Computed properties of ZrAuCuSn (F-43m)

ZrAuCuSn was modelled from ZrRhCuSn (F-43m) by replacing Rh by Au.

How was it computed?
We optimised the atoms and lattice with plane-wave r2SCAN in our DFT code, keeping the symmetry. For comparison we relaxed it with the hybrid HSE06 (our DFT code) and PBEsol (our DFT code).

Computing times, on virtual CPUs of a shared AMD EPYC server
Method | k-points | One run
r2SCAN (our DFT code) | 11×11×11 | 41 s on 1 CPU
r2SCAN (VASP) | 11×11×11 | not given
PBEsol (our DFT code) | 11×11×11 | 24 s on 1 CPU
rMS-RPBEl (VASP) | 11×11×11 | not given
r2SCAN (our DFT code, second run) | 11×11×11 | 28 s on 1 CPU
HSE06 (our DFT code) | 9×9×9 | 81 s on 6 CPUs
RPA@r2SCAN (VASP) | n/a | not given
One run is the wall time to compute the 4-atom cell from scratch, at fixed geometry with those k-points, plus any analysis of its bands, orbitals and charges, which differs between methods. The RPA's time for a cell covers about twenty starts of its program, on the primitive cell and several k-meshes, which count as one run.

A machine-learned potential finds that this structure, once disturbed, distorts and gains at least 92 meV per atom. The Fermi velocity is from interpolated bands, which at times puts it 10 to 20% too low. HSE06 tends to make a metal's bands too wide and its moments too large, so a GGA is often nearer to measurement. The density of states is a broadened average over interpolated bands, and can be 20% or more from the value at the Fermi level itself.

Where are the atoms?
The crystal is cubic (F-43m). Its primitive cell in JSON:
{"lattice_angstrom": [[0.0, 3.3278, 3.3278], [3.3278, 0.0, 3.3278], [3.3278, 3.3278, 0.0]], "species": ["Cu", "Zr", "Au", "Sn"], "fractional": [[0.25, 0.25, 0.25], [0.0, 0.0, 0.0], [0.75, 0.75, 0.75], [0.5, 0.5, 0.5]]}

What does the calculation predict?
Property | r2SCAN | HSE06 | PBEsol
Formation energy (eV/atom) | −0.202 | −0.235 | −0.251
Volume per atom (Å³) | 18.43 | 18.43 | 18.07
Density of states at E_F (states/eV per atom) | 0.41 | 0.33 | 0.43
Highest phonon at Γ (cm⁻¹) | n/a | 141 | 136
Mean Fermi velocity (10⁵ m/s) | 4.6 | 5.1 | 4.3

It has no band gap in r2SCAN. It has none in HSE06 either. With 15×15×15 k-points in place of 11×11×11, r2SCAN gives a mean Fermi velocity of 5.3 × 10⁵ m/s.

What is known of its stability?
At 0 K, PBEsol finds it unstable against strain, though HSE06 finds no imaginary vibration at the zone centre. The RPA's numerical error is about 5 meV per atom in a crystal with a clear gap and 15 in one without, or at times three times that, so it doesn't resolve smaller differences. In RPA@r2SCAN (VASP), at the r2SCAN geometry, this crystal's formation energy from the elements is −0.242 eV/atom.